Relaxed structures: Nb7V

One point defect at a time was put into Nb7V: V vacancy; Nb vacancy (next to 13 Nb and 1 V); Nb vacancy (next to 12 Nb and 2 V). The perfect cell has 32 atoms. Its lattice was held, and the atoms relaxed.

Nb7V (I4/mmm), relaxed in r2SCAN:
{"group": "I4/mmm", "cell": {"a": 4.619, "c": 13.091}, "sites": [["Nb", "2a", 0, 0, 0], ["Nb", "4e", 0, 0, 0.2528], ["Nb", "8g", 0, 0.5, 0.1222], ["V", "2b", 0, 0, 0.5]]}

Nb7V (I4/mmm), relaxed in r2SCAN+rVV10:
{"group": "I4/mmm", "cell": {"a": 4.606, "c": 13.056}, "sites": [["Nb", "2a", 0, 0, 0], ["Nb", "4e", 0, 0, 0.2528], ["Nb", "8g", 0, 0.5, 0.1222], ["V", "2b", 0, 0, 0.5]]}

A neutral V vacancy in Nb7V (I4/mmm), 32-atom cell, relaxed in r2SCAN (doubtful: the result may have an error that comes from the set-up or the analysis):
{"group": "I4/mmm", "cell": {"a": 6.532, "c": 26.181}, "sites": [["Nb", "4c", 0, 0.5, 0], ["Nb", "4e", 0, 0, 0.1263], ["Nb", "4e", 0, 0, 0.2508], ["Nb", "4e", 0, 0, 0.3748], ["Nb", "8g", 0, 0.5, 0.1244], ["Nb", "16m", 0.249, 0.249, 0.4395], ["Nb", "16m", 0.2493, 0.2493, 0.3117], ["V", "2b", 0, 0, 0.5], ["V", "4d", 0, 0.5, 0.25]]}

A neutral V vacancy in Nb7V (I4/mmm), 32-atom cell, relaxed in PBEsol (doubtful: the result may have an error that comes from the set-up or the analysis):
{"group": "I4/mmm", "cell": {"a": 6.469, "c": 25.951}, "sites": [["Nb", "4c", 0, 0.5, 0], ["Nb", "4e", 0, 0, 0.1259], ["Nb", "4e", 0, 0, 0.2505], ["Nb", "4e", 0, 0, 0.3749], ["Nb", "8g", 0, 0.5, 0.1247], ["Nb", "16m", 0.2492, 0.2492, 0.4394], ["Nb", "16m", 0.2493, 0.2493, 0.3118], ["V", "2b", 0, 0, 0.5], ["V", "4d", 0, 0.5, 0.25]]}

A neutral Nb vacancy (next to 13 Nb and 1 V) in Nb7V (I4/mmm), 32-atom cell, relaxed in r2SCAN (doubtful: the result may have an error that comes from the set-up or the analysis):
{"group": "I4mm", "cell": {"a": 6.532, "c": 26.181}, "sites": [["Nb", "2a", 0, 0, 0.125], ["Nb", "2a", 0, 0, 0.2495], ["Nb", "2a", 0, 0, 0.3767], ["Nb", "2a", 0, 0, 0.6223], ["Nb", "2a", 0, 0, 0.7494], ["Nb", "4b", 0, 0.5, 0.126], ["Nb", "4b", 0, 0.5, 0.3735], ["Nb", "4b", 0, 0.5, 0.498], ["Nb", "8c", 0.2456, 0.2456, 0.937], ["Nb", "8c", 0.2486, 0.2486, 0.8125], ["Nb", "8c", 0.249, 0.249, 0.5601], ["Nb", "8c", 0.2495, 0.2495, 0.1899], ["V", "2a", 0, 0, 0.0024], ["V", "2a", 0, 0, 0.5011], ["V", "4b", 0, 0.5, 0.252]]}

A neutral Nb vacancy (next to 13 Nb and 1 V) in Nb7V (I4/mmm), 32-atom cell, relaxed in PBEsol (doubtful: the result may have an error that comes from the set-up or the analysis):
{"group": "I4mm", "cell": {"a": 6.469, "c": 25.951}, "sites": [["Nb", "2a", 0, 0, 0.1248], ["Nb", "2a", 0, 0, 0.2496], ["Nb", "2a", 0, 0, 0.3766], ["Nb", "2a", 0, 0, 0.6227], ["Nb", "2a", 0, 0, 0.7494], ["Nb", "4b", 0, 0.5, 0.126], ["Nb", "4b", 0, 0.5, 0.3736], ["Nb", "4b", 0, 0.5, 0.4983], ["Nb", "8c", 0.2458, 0.2458, 0.937], ["Nb", "8c", 0.2485, 0.2485, 0.8126], ["Nb", "8c", 0.2491, 0.2491, 0.5602], ["Nb", "8c", 0.2496, 0.2496, 0.1898], ["V", "2a", 0, 0, 0.002], ["V", "2a", 0, 0, 0.501], ["V", "4b", 0, 0.5, 0.2517]]}

A neutral Nb vacancy (next to 12 Nb and 2 V) in Nb7V (I4/mmm), 32-atom cell, relaxed in r2SCAN (doubtful: the result may have an error that comes from the set-up or the analysis):
31
Lattice="-4.6189 4.6189 0 -4.6189 -4.6189 0 0 4.6189 13.0907" pbc="T T T"
Nb -4.619 -2.309 1.6
Nb -6.928 0 1.632
Nb -2.309 0 1.574
Nb -4.619 2.309 1.6
Nb -4.64 0 3.329
Nb -6.928 2.325 3.269
Nb -2.309 2.294 3.269
Nb -4.598 4.619 3.329
Nb -6.928 0 4.934
Nb -2.309 0 4.911
Nb -4.619 -2.309 4.997
Nb -4.619 2.309 4.997
V -4.728 0 6.519
V -4.51 4.619 6.519
Nb -2.309 2.209 6.639
Nb -6.928 2.41 6.639
Nb -2.309 4.619 8.147
Nb -4.619 2.309 8.151
Nb -4.619 6.928 8.151
Nb -4.552 0 9.699
Nb -4.686 4.619 9.699
Nb -6.928 2.304 9.857
Nb -2.309 2.315 9.857
Nb -4.619 2.309 11.444
Nb -4.619 6.928 11.444
Nb -6.928 4.619 11.527
Nb -2.309 4.619 11.512
V -2.309 2.336 13.043
V -2.309 6.902 13.043
Nb -4.617 0 13.078
Nb -4.621 4.619 13.078

A neutral Nb vacancy (next to 12 Nb and 2 V) in Nb7V (I4/mmm), 32-atom cell, relaxed in PBEsol (doubtful: the result may have an error that comes from the set-up or the analysis):
31
Lattice="-4.5745 4.5745 0 -4.5745 -4.5745 0 0 4.5745 12.9754" pbc="T T T"
Nb -4.574 -2.287 1.587
Nb -6.862 0 1.613
Nb -2.287 0 1.57
Nb -4.574 2.287 1.587
Nb -6.862 2.302 3.241
Nb -2.287 2.272 3.241
Nb -4.595 0 3.298
Nb -4.554 4.574 3.298
Nb -4.574 -2.287 4.944
Nb -6.862 0 4.893
Nb -2.287 0 4.868
Nb -4.574 2.287 4.944
V -4.678 0 6.463
V -4.471 4.574 6.463
Nb -2.287 2.182 6.578
Nb -6.862 2.393 6.578
Nb -4.574 2.287 8.082
Nb -2.287 4.574 8.077
Nb -4.574 6.862 8.082
Nb -4.51 0 9.616
Nb -4.639 4.574 9.616
Nb -6.862 2.276 9.768
Nb -2.287 2.299 9.768
Nb -4.574 2.287 11.347
Nb -4.574 6.862 11.347
Nb -6.862 4.574 11.416
Nb -2.287 4.574 11.409
V -2.287 2.312 12.933
V -2.287 6.837 12.933
Nb -4.571 0 12.961
Nb -4.578 4.574 12.961

A neutral Nb vacancy (next to 12 Nb and 2 V) in Nb7V (I4/mmm), 32-atom cell, relaxed in r2SCAN+rVV10 (doubtful: the result may have an error that comes from the set-up or the analysis):
31
Lattice="-4.6064 4.6064 0 -4.6064 -4.6064 0 0 4.6064 13.0565" pbc="T T T"
Nb -4.606 -2.303 1.596
Nb -6.91 0 1.625
Nb -2.303 0 1.572
Nb -4.606 2.303 1.596
Nb -4.628 0 3.32
Nb -6.91 2.319 3.261
Nb -2.303 2.288 3.261
Nb -4.585 4.606 3.32
Nb -6.91 0 4.924
Nb -2.303 0 4.899
Nb -4.606 -2.303 4.982
Nb -4.606 2.303 4.982
V -4.71 0 6.504
V -4.503 4.606 6.504
Nb -2.303 2.192 6.626
Nb -6.91 2.414 6.626
Nb -4.606 2.303 8.13
Nb -2.303 4.606 8.125
Nb -4.606 6.91 8.13
Nb -4.532 0 9.668
Nb -4.681 4.606 9.668
Nb -6.91 2.296 9.83
Nb -2.303 2.31 9.83
Nb -4.606 2.303 11.415
Nb -4.606 6.91 11.415
Nb -6.91 4.606 11.495
Nb -2.303 4.606 11.479
Nb -4.604 0 13.042
V -2.303 2.33 13.011
Nb -4.609 4.606 13.042
V -2.303 6.883 13.011
